Relaxed structures from a DFT study of interstitial As in Si3N4 (P31c)

They can include metastable forms and reference structures, such as a clean host or a free molecule. Learned potentials proposed many of the starting structures, and made any amorphous part.

A periodic cell (AsN96Si72, charge +3), relaxed in r2SCAN:
169
Lattice="0 13.4278 0 11.6288 6.7139 0 -3.8763 6.7139 -11.2395" pbc="T T T"
N -2.655 8.844 -11.025
N 1.235 11.305 -11.017
N -2.455 13.42 -11.024
N 5.297 13.42 -11.019
N 1.21 15.563 -11.021
N -2.632 18.026 -11.022
N 5.111 18.016 -11.023
N 1.423 20.121 -11.022
N 5.098 22.271 -11.017
N 2.726 9.331 -9.707
N -1.714 11.114 -9.696
N 2.843 13.115 -9.708
N -1.166 16.038 -9.716
N 6.609 16.069 -9.692
N 2.201 17.826 -9.715
N -1.032 19.847 -9.715
N 6.741 19.808 -9.69
N 6.058 24.551 -9.708
Si 1.317 12.3 -9.601
Si -1.616 12.863 -9.63
Si 6.118 12.852 -9.604
N -0.005 13.429 -9.586
N 7.756 13.43 -9.588
Si 0.311 15.134 -9.606
Si 8.081 15.107 -9.627
Si -2.553 19.019 -9.606
Si 5.169 19.022 -9.635
Si 2.24 19.558 -9.605
N 3.878 20.135 -9.584
Si 4.194 21.846 -9.603
N 0.02 8.926 -8.756
N 3.839 15.663 -8.76
N 7.768 22.417 -8.76
Si -0.202 7.235 -8.438
Si 1.593 9.595 -8.43
Si -1.275 9.976 -8.446
Si 3.635 13.963 -8.432
Si 5.397 16.236 -8.446
Si -2.284 16.354 -8.439
Si 2.485 16.699 -8.44
Si 7.502 20.779 -8.447
Si 6.399 23.441 -8.431
N -2.676 8.925 -8.189
N 1.186 11.277 -8.222
N -2.524 13.354 -8.189
N 5.3 13.485 -8.226
N 1.224 15.543 -8.209
N -2.654 18.025 -8.208
N 5.231 17.993 -8.181
N 1.432 20.145 -8.209
N 5.151 22.239 -8.225
As 7.691 17.939 -8.045
N -1.03 7.037 -6.911
N 2.198 9.021 -6.901
N -1.167 10.819 -6.911
N 6.594 10.819 -6.901
N 2.84 13.729 -6.901
N -1.704 15.729 -6.914
N 6.075 15.741 -6.906
N 2.74 17.514 -6.916
N 6.72 20.431 -6.913
Si 2.244 7.287 -6.786
Si 0.334 11.737 -6.787
Si 8.073 11.728 -6.785
N -0.011 13.427 -6.791
N 7.759 13.436 -6.791
Si -1.627 14.009 -6.775
Si 6.124 13.979 -6.786
Si 9.071 14.546 -6.777
Si 1.313 14.553 -6.786
Si 4.19 18.44 -6.768
N 3.883 20.13 -6.793
Si 5.17 21.276 -6.788
N 7.743 17.908 -6.073
N 0.002 17.902 -5.954
N 3.877 11.189 -5.942
Si -0.223 6.161 -5.627
Si 2.529 10.152 -5.621
Si 5.449 10.542 -5.621
Si 3.651 12.874 -5.621
Si 6.325 16.815 -5.577
Si -1.346 16.865 -5.627
Si 9.403 17.213 -5.589
Si 1.575 17.254 -5.627
Si 7.525 19.684 -5.578
N 1.421 6.688 -5.407
N 5.092 8.847 -5.405
N 1.242 11.309 -5.404
N 9.003 11.311 -5.407
N 5.298 13.41 -5.404
N 1.209 15.567 -5.408
N 8.951 15.571 -5.401
N 5.129 18.028 -5.394
N 9.172 20.114 -5.398
N -1.161 2.611 -4.099
N -1.031 6.414 -4.098
N 2.716 9.333 -4.092
N 6.066 11.112 -4.092
N 2.849 13.123 -4.092
N 6.615 16.073 -4.07
N 2.198 17.828 -4.099
N 9.902 17.833 -4.077
N 6.736 19.805 -4.071
Si 2.242 6.134 -3.98
N 3.877 6.715 -3.98
Si 4.187 8.419 -3.976
Si 1.322 12.306 -3.976
Si 9.073 12.301 -3.981
Si 6.121 12.842 -3.976
N 0.001 13.427 -3.981
N 7.753 13.426 -3.98
Si 0.317 15.132 -3.981
Si 8.074 15.116 -3.959
Si 5.18 19.02 -3.955
Si 10.006 19.573 -3.959
N 7.751 8.945 -3.13
N -0.004 8.957 -3.131
N 3.884 15.667 -3.13
Si -0.221 7.268 -2.823
Si 7.536 7.269 -2.785
Si 1.571 9.608 -2.816
Si 9.323 9.601 -2.822
Si 6.399 9.983 -2.816
Si 3.66 13.976 -2.816
Si 5.444 16.318 -2.784
Si 2.529 16.699 -2.822
Si 10.279 16.697 -2.789
N 1.418 6.733 -2.594
N 5.127 8.819 -2.597
N 1.199 11.292 -2.597
N 8.967 11.289 -2.594
N 5.305 13.457 -2.597
N 1.247 15.546 -2.595
N 8.999 15.542 -2.587
N 5.087 18.006 -2.583
N 9.175 20.162 -2.586
N 2.717 4.096 -1.283
N 6.721 7.015 -1.272
N 2.186 9.031 -1.285
N 9.942 9.025 -1.283
N 6.592 10.804 -1.285
N 2.853 13.733 -1.285
N 10.6 13.733 -1.282
N 6.07 15.739 -1.271
N 10.467 17.528 -1.274
Si 4.189 5.016 -1.164
N 3.874 6.714 -1.161
Si 2.251 7.304 -1.184
Si 10.004 7.29 -1.167
Si 5.192 7.837 -1.167
Si 0.315 11.727 -1.168
Si 8.056 11.724 -1.185
N 0.002 13.429 -1.162
N 7.754 13.424 -1.161
Si 6.123 14.004 -1.167
Si 1.324 14.541 -1.184
Si 9.066 14.547 -1.167
N 0 4.475 -0.288
N 3.877 11.19 -0.305
N 7.752 17.903 -0.311
Si 1.576 3.81 -0.028
Si 7.532 6.161 0
Si 2.524 10.156 -0.011
Si 10.268 10.157 -0.03
Si 5.449 10.535 -0.011
Si 3.657 12.879 -0.01
Si 11.421 12.883 -0.033
Si 6.403 16.869 0.001
Si 9.322 17.251 -0.001

A periodic cell (AsN96Si72, charge -2, atomic moments summing to 0.6 μB), relaxed in r2SCAN:
169
Lattice="0 13.4278 0 11.6288 6.7139 0 -3.8763 6.7139 -11.2395" pbc="T T T"
Si -2.278 10.519 -11.184
Si 6.38 16.842 -11.184
Si -1.35 16.866 -11.237
Si 1.566 17.241 -11.237
Si -0.216 19.578 -11.237
Si 7.526 19.61 -11.184
N -2.68 8.827 -11.029
N 1.26 11.319 -11.013
N -2.437 13.394 -11.029
N 5.303 13.378 -11.013
N 1.219 15.556 -11.019
N -2.636 18.009 -11.019
N 5.116 18.035 -11.029
N 1.416 20.12 -11.019
N 5.065 22.274 -11.013
N 2.712 9.328 -9.707
N -1.642 11.104 -9.669
N 2.854 13.116 -9.707
N -1.156 16.038 -9.709
N 6.569 15.998 -9.669
N 2.186 17.822 -9.709
N -1.03 19.824 -9.709
N 6.702 19.868 -9.67
N 6.063 24.527 -9.708
Si 1.322 12.301 -9.594
Si -1.622 12.839 -9.594
Si 6.122 12.833 -9.594
N 0.005 13.423 -9.587
N 7.753 13.412 -9.587
Si 0.316 15.121 -9.604
Si 8.061 15.113 -9.594
Si -2.561 19.008 -9.605
Si 5.189 19.018 -9.594
Si 2.244 19.556 -9.605
N 3.87 20.136 -9.587
Si 4.183 21.838 -9.594
N 0.003 8.941 -8.738
N 3.873 15.655 -8.738
N 7.752 22.375 -8.738
Si -0.224 7.254 -8.439
Si 1.573 9.599 -8.43
Si -1.343 9.974 -8.405
Si 3.658 13.967 -8.431
Si -2.301 16.309 -8.439
Si 5.44 16.304 -8.405
Si 2.525 16.695 -8.439
Si 7.531 20.693 -8.405
Si 6.398 23.405 -8.431
N -2.631 8.819 -8.212
N 1.211 11.286 -8.208
N -2.454 13.44 -8.212
N 5.299 13.438 -8.209
N 1.247 15.536 -8.222
N -2.667 17.995 -8.222
N 5.085 17.997 -8.212
N 1.419 20.155 -8.222
N 5.119 22.248 -8.209
N -1.036 7.008 -6.924
N 2.197 9.019 -6.907
N -1.152 10.789 -6.877
N 6.587 10.809 -6.908
N 2.843 13.716 -6.908
N -1.683 15.727 -6.924
N 6.05 15.731 -6.877
N 2.718 17.522 -6.924
N 6.73 20.451 -6.877
Si 2.238 7.287 -6.797
Si 0.32 11.714 -6.778
Si 8.068 11.71 -6.797
N 0.008 13.419 -6.788
N 7.748 13.412 -6.788
Si -1.626 13.995 -6.781
Si 6.115 13.994 -6.778
Si 1.323 14.547 -6.797
Si 9.063 14.539 -6.78
Si 4.19 18.438 -6.781
N 3.872 20.14 -6.789
Si 5.193 21.263 -6.778
N 3.876 11.181 -5.954
N 0 17.895 -5.909
N 7.752 17.895 -5.93
Si -0.25 6.17 -5.619
Si 2.541 10.133 -5.618
Si 5.451 10.55 -5.618
Si 3.635 12.861 -5.618
Si -1.351 16.827 -5.619
Si 6.4 16.866 -5.606
Si 9.319 17.239 -5.606
Si 1.6 17.259 -5.619
Si 7.537 19.581 -5.606
N 1.409 6.701 -5.418
N 5.101 8.865 -5.409
N 1.257 11.279 -5.409
N 8.989 11.284 -5.418
N 5.27 13.4 -5.409
N 1.23 15.558 -5.418
N 8.912 15.565 -5.412
N 5.154 18.056 -5.412
N 9.191 20.064 -5.413
N -1.184 6.562 -4.211
N -1.223 15.821 -4.211
N 2.406 17.873 -4.211
N 2.74 9.33 -4.085
N 6.047 11.122 -4.085
N 2.842 13.091 -4.085
N 6.553 16.059 -4.072
N 9.942 17.775 -4.072
N 6.762 19.851 -4.072
Si 2.322 6.167 -4.028
N 3.943 6.753 -4.001
Si 4.233 8.444 -3.965
Si 1.327 12.241 -3.965
Si 8.995 12.342 -4.028
Si 6.068 12.859 -3.965
N 0.007 13.337 -4.001
N 7.678 13.454 -4.001
Si 0.311 15.033 -4.028
Si 8.029 15.136 -3.97
Si 5.225 19.035 -3.97
Si 10.003 19.514 -3.97
N -0.015 8.819 -3.079
N 7.867 8.992 -3.079
N 3.776 15.732 -3.079
Si -0.2 6.991 -2.783
Si 7.588 7.316 -2.81
Si 1.545 9.492 -2.81
Si 9.542 9.746 -2.783
Si 6.504 10.007 -2.81
Si 3.579 14.044 -2.81
Si 5.367 16.329 -2.81
Si 10.302 16.613 -2.811
Si 2.286 16.806 -2.783
N 1.584 6.881 -2.658
N 8.746 11.346 -2.658
N 1.298 15.316 -2.658
As 0 4.466 -2.615
N 5.195 8.841 -2.599
N 1.19 11.209 -2.599
N 5.244 13.494 -2.599
N 8.96 15.531 -2.583
N 5.102 18.031 -2.583
N 9.195 20.123 -2.583
N 6.763 7.033 -1.276
N 2.215 9.028 -1.254
N 6.57 10.82 -1.254
N 2.843 13.696 -1.254
N 6.025 15.755 -1.276
N 10.469 17.469 -1.277
N 2.74 4.089 -1.21
Si 4.2 5.01 -1.163
Si 2.297 7.304 -1.166
Si 9.998 7.272 -1.164
Si 5.235 7.843 -1.178
N 9.932 8.998 -1.21
Si 0.305 11.673 -1.178
Si 8.023 11.752 -1.166
N 10.587 13.743 -1.21
Si 6.088 14.027 -1.178
Si 1.308 14.486 -1.166
Si 9.058 14.547 -1.164
N 3.922 6.72 -1.148
N -0.011 13.372 -1.147
N 7.716 13.452 -1.147
N 3.876 11.181 -0.291
N 7.752 17.895 -0.308
N 0 4.467 -0.053
Si 7.538 6.155 -0.005
Si 6.398 16.865 -0.005
Si 9.321 17.237 -0.005

A periodic cell (AsN96Si72, atomic moments summing to 0.6 μB), relaxed in r2SCAN:
169
Lattice="0 13.4278 0 11.6288 6.7139 0 -3.8763 6.7139 -11.2395" pbc="T T T"
Si -2.254 10.504 -11.213
Si 6.34 16.829 -11.207
Si -1.346 16.879 -11.231
Si 1.573 17.248 -11.235
Si -0.214 19.586 -11.235
Si 7.527 19.676 -11.194
Si 2.528 23.579 -11.238
N -2.688 8.842 -11.042
N 1.248 11.311 -11.019
N -2.434 13.397 -11.041
N 5.302 13.394 -11.02
N 1.218 15.561 -11.021
N -2.632 18.025 -11.025
N 5.116 18.036 -11.031
N 1.424 20.121 -11.022
N 5.049 22.294 -11.008
N 2.706 9.333 -9.702
N -1.7 11.109 -9.693
N 2.849 13.123 -9.708
N -1.155 16.043 -9.706
N 6.593 16.049 -9.689
N 2.195 17.827 -9.708
N -1.033 19.838 -9.712
N 6.728 19.828 -9.67
N 6.064 24.536 -9.709
Si 1.32 12.304 -9.598
Si 6.121 12.839 -9.595
Si -1.625 12.85 -9.598
N 0.002 13.426 -9.595
N 7.75 13.423 -9.597
Si 0.318 15.128 -9.6
Si 8.066 15.119 -9.597
Si -2.56 19.015 -9.605
Si 5.186 19.021 -9.592
Si 2.246 19.561 -9.602
N 3.875 20.143 -9.594
Si 4.178 21.848 -9.587
N -0.005 8.952 -8.746
N 3.878 15.663 -8.742
N 7.752 22.375 -8.743
Si -0.221 7.263 -8.44
Si 1.565 9.605 -8.43
Si -1.352 9.981 -8.413
Si 3.656 13.974 -8.431
Si -2.303 16.315 -8.438
Si 5.442 16.314 -8.411
Si 2.526 16.699 -8.433
Si 7.535 20.695 -8.403
Si 6.398 23.41 -8.434
N -2.633 8.823 -8.216
N 1.202 11.291 -8.215
N -2.45 13.447 -8.214
N 5.299 13.448 -8.214
N 1.249 15.54 -8.216
N -2.669 18.001 -8.221
N 5.081 18.002 -8.213
N 1.421 20.163 -8.221
N 5.122 22.251 -8.209
N -1.029 7.016 -6.914
N 2.186 9.024 -6.905
N -1.158 10.803 -6.891
N 6.588 10.808 -6.909
N 2.848 13.728 -6.903
N -1.688 15.734 -6.91
N 6.062 15.734 -6.891
N 2.716 17.522 -6.903
N 6.728 20.449 -6.882
Si 2.245 7.292 -6.799
Si 0.317 11.721 -6.785
Si 8.061 11.718 -6.801
N 0.005 13.424 -6.787
N 7.75 13.42 -6.79
Si -1.624 14 -6.787
Si 6.119 13.999 -6.786
Si 1.321 14.546 -6.795
Si 9.067 14.541 -6.789
Si 4.19 18.441 -6.786
N 3.876 20.141 -6.79
Si 5.194 21.264 -6.781
N 3.876 11.184 -5.949
N -0.006 17.9 -5.891
N 7.756 17.896 -5.939
Si -0.231 6.173 -5.626
Si 2.53 10.145 -5.625
Si 5.448 10.54 -5.628
Si 3.647 12.866 -5.624
Si -1.36 16.849 -5.624
Si 6.405 16.865 -5.62
Si 9.325 17.242 -5.614
Si 1.577 17.252 -5.623
Si 7.541 19.581 -5.618
N 1.425 6.682 -5.42
N 5.093 8.856 -5.404
N 1.25 11.299 -5.408
N 8.983 11.292 -5.417
N 5.287 13.4 -5.408
N 1.211 15.56 -5.412
N 8.949 15.558 -5.41
N 5.131 18.028 -5.409
N 9.185 20.097 -5.409
N -1.095 6.466 -4.145
N 2.725 9.334 -4.095
N 6.055 11.113 -4.092
N 2.849 13.097 -4.088
N -1.192 15.955 -4.132
N 6.586 16.05 -4.09
N 2.243 17.842 -4.112
N 9.945 17.799 -4.082
N 6.749 19.825 -4.083
Si 2.306 6.167 -4.014
N 3.929 6.723 -4.002
Si 4.203 8.427 -3.978
Si 1.321 12.269 -3.972
Si 9.026 12.322 -4.023
Si 6.1 12.848 -3.978
N 0.002 13.385 -3.986
N 7.72 13.438 -3.989
Si 0.314 15.078 -4.005
Si 8.057 15.132 -3.981
Si 5.219 19.015 -3.982
Si 10.002 19.532 -3.98
N -0.017 8.869 -3.09
N 7.766 8.951 -3.12
N 3.876 15.668 -3.123
Si -0.198 7.109 -2.751
Si 7.547 7.265 -2.812
Si 1.553 9.534 -2.814
Si 9.347 9.609 -2.816
Si 6.417 9.991 -2.815
Si 3.637 13.98 -2.815
Si 5.446 16.318 -2.812
Si 2.509 16.691 -2.818
Si 10.29 16.653 -2.811
N 1.569 6.91 -2.667
N 5.136 8.832 -2.593
N 1.192 11.243 -2.602
N 8.872 11.3 -2.636
N 5.284 13.451 -2.594
N 1.31 15.421 -2.648
N 8.968 15.545 -2.589
N 5.091 18.007 -2.593
N 9.184 20.149 -2.596
As -0.018 4.602 -2.3
N 2.734 4.078 -1.265
N 6.742 7.025 -1.278
N 2.208 9.048 -1.259
N 9.911 9.008 -1.255
N 6.583 10.808 -1.274
N 2.857 13.715 -1.27
N 6.055 15.745 -1.276
N 10.466 17.5 -1.279
Si 4.207 5.016 -1.17
N 3.906 6.716 -1.156
Si 2.294 7.328 -1.173
Si 10 7.268 -1.17
Si 5.216 7.841 -1.171
Si 0.31 11.697 -1.178
Si 8.04 11.739 -1.176
N -0.001 13.404 -1.167
N 7.74 13.436 -1.164
N 10.589 13.834 -1.188
Si 6.109 14.011 -1.174
Si 1.323 14.511 -1.182
Si 9.04 14.581 -1.157
N -0.013 4.489 -0.289
N 3.883 11.19 -0.299
N 7.748 17.907 -0.312
Si 7.533 6.162 0
Si 9.319 17.254 -0.003

A periodic cell (AsN96Si72, charge +2, atomic moments summing to 0.6 μB), relaxed in r2SCAN:
169
Lattice="0 13.4278 0 11.6288 6.7139 0 -3.8763 6.7139 -11.2395" pbc="T T T"
Si -2.257 10.504 -11.223
Si 3.651 12.874 -11.237
Si 6.312 16.8 -11.172
Si 7.523 19.696 -11.191
Si 5.446 23.973 -11.237
N -2.692 8.853 -11.034
N 1.235 11.306 -11.024
N -2.452 13.404 -11.031
N 5.298 13.396 -11.017
N 1.22 15.567 -11.026
N -2.621 18.028 -11.022
N 5.113 18.018 -10.993
N 1.433 20.117 -11.024
N 5.082 22.282 -11.017
N 2.714 9.335 -9.707
N -1.734 11.117 -9.705
N 2.847 13.122 -9.709
N -1.154 16.046 -9.716
N 6.603 16.051 -9.671
N 2.204 17.828 -9.714
N -1.026 19.84 -9.717
N 6.728 19.823 -9.681
N 6.065 24.537 -9.706
Si 1.318 12.304 -9.598
Si 6.123 12.839 -9.589
Si -1.627 12.859 -9.592
N 0 13.427 -9.601
N 7.753 13.422 -9.595
Si 0.319 15.132 -9.602
Si 8.073 15.113 -9.585
Si -2.552 19.017 -9.599
Si 5.182 19.022 -9.564
Si 2.248 19.562 -9.597
N 3.879 20.145 -9.594
Si 4.186 21.851 -9.59
N -0.005 8.96 -8.752
N 3.881 15.664 -8.74
N 7.754 22.377 -8.747
Si -0.219 7.27 -8.444
Si 1.569 9.608 -8.433
Si -1.354 9.986 -8.417
Si 3.657 13.973 -8.43
Si -2.301 16.317 -8.442
Si 5.44 16.313 -8.392
Si 2.527 16.7 -8.433
Si 7.536 20.701 -8.402
Si 6.401 23.411 -8.431
N -2.63 8.826 -8.212
N 1.198 11.293 -8.216
N -2.453 13.449 -8.212
N 5.303 13.452 -8.211
N 1.248 15.543 -8.216
N -2.659 18.005 -8.211
N 5.087 18.003 -8.194
N 1.421 20.165 -8.217
N 5.126 22.25 -8.21
N -1.027 7.019 -6.911
N 2.187 9.03 -6.904
N -1.164 10.812 -6.897
N 6.596 10.804 -6.901
N 2.851 13.73 -6.9
N -1.687 15.738 -6.909
N 6.066 15.734 -6.881
N 2.712 17.526 -6.899
N 6.724 20.447 -6.887
Si 2.251 7.3 -6.8
Si 0.314 11.727 -6.786
Si 8.063 11.721 -6.798
N 0.003 13.429 -6.786
N 7.758 13.422 -6.777
Si -1.625 14.004 -6.79
Si 6.125 13.999 -6.782
Si 1.323 14.545 -6.799
Si 9.07 14.547 -6.788
Si 4.186 18.442 -6.775
N 3.877 20.142 -6.783
Si 5.193 21.265 -6.782
N 3.88 11.188 -5.932
N -0.009 17.903 -5.889
N 7.749 17.901 -5.934
Si -0.21 6.177 -5.646
Si 2.527 10.154 -5.627
Si 5.45 10.536 -5.628
Si 3.656 12.874 -5.624
Si -1.359 16.85 -5.634
Si 6.402 16.867 -5.613
Si 1.574 17.247 -5.628
Si 9.32 17.251 -5.622
Si 7.534 19.587 -5.619
N 1.427 6.694 -5.412
N 5.09 8.851 -5.399
N 1.248 11.309 -5.405
N 8.986 11.294 -5.394
N 5.3 13.402 -5.4
N 1.216 15.561 -5.41
N 8.963 15.56 -5.403
N 5.117 18.02 -5.394
N 9.175 20.122 -5.407
N -1.042 6.455 -4.113
N 2.719 9.332 -4.093
N 6.075 11.111 -4.092
N 2.851 13.121 -4.09
N -1.173 15.988 -4.109
N 6.601 16.046 -4.083
N 2.184 17.833 -4.081
N 9.927 17.833 -4.088
N 6.727 19.828 -4.085
Si 2.267 6.153 -3.999
N 3.888 6.715 -3.976
Si 4.189 8.418 -3.983
Si 1.326 12.296 -3.982
Si 9.063 12.333 -4.03
Si 6.113 12.844 -3.979
N 0.004 13.41 -3.978
N 7.749 13.419 -3.959
Si 0.332 15.091 -4.004
Si 8.069 15.134 -3.979
Si 5.197 19.014 -3.977
Si 9.997 19.562 -3.989
N 0.005 8.99 -3.131
N 7.727 8.957 -3.135
N 3.897 15.65 -3.126
Si -0.217 7.327 -2.827
Si 7.519 7.255 -2.811
Si 9.306 9.5 -2.828
Si 1.587 9.623 -2.815
Si 6.369 9.983 -2.82
Si 3.665 13.961 -2.813
Si 5.464 16.313 -2.806
Si 2.564 16.679 -2.833
Si 10.273 16.723 -2.81
N 1.433 6.773 -2.612
N 5.109 8.828 -2.587
N 1.222 11.302 -2.587
N 5.306 13.436 -2.587
N 1.257 15.534 -2.607
N 9.008 15.542 -2.598
N 5.073 17.997 -2.592
N 9.179 20.193 -2.605
N 9.164 11.288 -2.55
As -0.25 4.556 -2.344
N 2.691 4.104 -1.295
N 6.725 7.02 -1.279
N 2.19 9.038 -1.28
N 9.917 9.006 -1.257
N 6.628 10.806 -1.299
N 2.857 13.737 -1.278
N 10.608 13.769 -1.271
N 6.076 15.735 -1.278
N 10.467 17.533 -1.276
Si 4.194 5.018 -1.17
N 3.874 6.714 -1.165
Si 2.259 7.315 -1.173
Si 10.001 7.255 -1.16
Si 5.194 7.835 -1.165
Si 0.322 11.721 -1.165
N 0.004 13.424 -1.167
N 7.77 13.419 -1.171
Si 6.126 14.002 -1.168
Si 1.324 14.533 -1.175
Si 9.055 14.576 -1.166
Si 8.077 11.731 -1.137
N -0.055 4.487 -0.384
N 3.893 11.191 -0.324
N 7.748 17.903 -0.317
Si 2.538 10.161 -0.003
Si 5.463 10.54 -0.005
Si 3.664 12.876 -0.003
Si 6.401 16.866 0.001

A periodic cell (AsN96Si72, charge -3), relaxed in r2SCAN:
169
Lattice="0 13.4278 0 11.6288 6.7139 0 -3.8763 6.7139 -11.2395" pbc="T T T"
Si -1.34 16.88 -11.221
Si 7.53 19.584 -11.222
Si 5.437 23.979 -11.222
N -2.67 8.858 -11.038
N 1.247 11.32 -11.037
N -2.456 13.413 -11.026
N 5.296 13.417 -11.022
N 1.213 15.569 -11.022
N -2.632 18.032 -11.026
N 5.118 18.03 -11.022
N 1.421 20.125 -11.038
N 5.085 22.284 -11.026
N 2.72 9.332 -9.738
N -1.686 11.127 -9.738
N 2.84 13.139 -9.721
N 6.587 16.042 -9.721
N -1.147 16.068 -9.69
N 2.199 17.835 -9.721
N -1.037 19.843 -9.739
N 6.73 19.824 -9.69
N 6.044 24.552 -9.69
Si 1.32 12.301 -9.607
Si -1.629 12.856 -9.59
Si 6.115 12.861 -9.591
N 0.007 13.433 -9.601
N 7.748 13.441 -9.601
Si 0.321 15.138 -9.59
Si 8.073 15.145 -9.608
Si -2.562 19.027 -9.591
Si 5.19 19.018 -9.591
Si 2.233 19.571 -9.608
N 3.871 20.142 -9.601
Si 4.189 21.847 -9.59
N -0.001 8.958 -8.826
N 3.876 15.672 -8.766
N 7.752 22.386 -8.748
Si -0.261 7.271 -8.424
Si 1.59 9.577 -8.424
Si -1.332 10.027 -8.423
Si 3.632 13.992 -8.43
Si -2.31 16.325 -8.419
Si 5.453 16.302 -8.43
Si 2.542 16.723 -8.43
Si 7.533 20.703 -8.42
Si 6.404 23.417 -8.419
N -2.636 8.86 -8.232
N 1.232 11.289 -8.232
N -2.44 13.52 -8.232
N 5.266 13.455 -8.224
N 1.26 15.576 -8.223
N -2.732 17.994 -8.232
N 5.101 17.986 -8.223
N 1.401 20.154 -8.233
N 5.169 22.217 -8.232
N -1.233 6.794 -7.057
N 2.489 8.973 -7.057
N -1.258 11.108 -7.057
N 6.549 10.796 -6.884
N 2.841 13.767 -6.896
N 6.044 15.729 -6.896
N -1.685 15.795 -6.884
N 2.742 17.521 -6.896
N 6.762 20.426 -6.884
Si 2.32 7.265 -6.845
Si 8.028 11.721 -6.784
Si 0.305 11.815 -6.845
N 7.669 13.401 -6.814
N 0.012 13.522 -6.814
Si 6.064 13.992 -6.776
Si -1.623 14.051 -6.784
Si 9.002 14.509 -6.845
Si 1.327 14.617 -6.775
Si 4.236 18.407 -6.775
N 3.945 20.093 -6.814
Si 5.221 21.244 -6.784
N 3.762 11.117 -5.889
N 7.877 17.851 -5.888
N -0.013 18.048 -5.889
Si -0.203 6.507 -5.611
As -0.002 8.958 -5.613
Si 2.223 10.009 -5.611
Si 5.351 10.524 -5.628
Si 3.57 12.798 -5.623
Si 6.517 16.844 -5.623
Si -1.32 16.968 -5.628
Si 9.606 17.072 -5.61
Si 1.539 17.374 -5.623
Si 7.596 19.523 -5.628
N 1.592 6.552 -5.468
N 1.286 11.541 -5.468
N 8.748 15.495 -5.468
N 5.103 8.82 -5.394
N 8.956 11.321 -5.394
N 5.237 13.358 -5.411
N 1.191 15.65 -5.41
N 5.199 18.008 -5.41
N 9.196 20.162 -5.394
N -1.159 2.675 -4.091
N 6.02 11.097 -4.092
N 2.838 13.159 -4.067
N 6.571 16.029 -4.067
N 2.219 17.827 -4.067
N 6.766 19.816 -4.092
Si 2.296 6.126 -3.979
N -1.043 6.413 -4.026
N 3.925 6.706 -3.957
Si 4.19 8.419 -3.98
N 2.725 9.328 -4.026
Si 9.066 12.313 -3.98
Si 1.304 12.364 -3.979
Si 6.086 12.825 -3.993
N 7.714 13.399 -3.957
N -0.013 13.484 -3.957
Si 8.027 15.099 -3.979
Si 0.304 15.181 -3.993
N 9.945 17.847 -4.026
Si 5.236 19.01 -3.993
Si 9.999 19.571 -3.98
N 7.752 8.958 -3.122
N 3.876 15.672 -3.106
Si -0.228 7.257 -2.756
Si 7.537 7.269 -2.822
N 0 8.958 -2.764
Si 1.587 9.612 -2.755
Si 9.322 9.617 -2.822
Si 6.396 9.989 -2.822
Si 3.658 13.988 -2.813
Si 5.443 16.326 -2.813
Si 2.526 16.703 -2.813
Si 10.269 16.719 -2.756
N 1.439 6.743 -2.6
N 5.134 8.822 -2.589
N 1.198 11.313 -2.6
N 8.943 11.293 -2.589
N 5.291 13.447 -2.593
N 8.991 15.532 -2.6
N 1.241 15.559 -2.593
N 5.096 18.011 -2.593
N 9.178 20.187 -2.59
N 2.721 4.099 -1.283
N 6.729 7.027 -1.283
N 9.936 9.038 -1.283
N 6.59 10.81 -1.283
N 2.847 13.745 -1.284
N 6.059 15.745 -1.284
Si 4.192 5.018 -1.178
N 3.882 6.715 -1.159
Si 2.255 7.303 -1.168
Si 9.997 7.303 -1.171
Si 5.196 7.841 -1.17
N 2.265 9.036 -1.246
Si 0.305 11.739 -1.168
Si 8.062 11.73 -1.171
N 0 13.442 -1.16
N 7.744 13.431 -1.16
N 10.563 13.672 -1.246
Si 6.119 14.012 -1.179
Si 9.067 14.546 -1.168
Si 1.315 14.559 -1.179
N 10.428 17.595 -1.247
N 0.001 4.474 -0.311
N 3.881 11.202 -0.311
N 7.744 17.912 -0.311
Si 1.578 3.829 -0.009
Si 7.53 6.173 -0.005
Si 10.275 10.159 -0.005
Si 5.45 10.543 -0.005
Si 3.652 12.89 -0.009
Si 6.397 16.869 -0.009
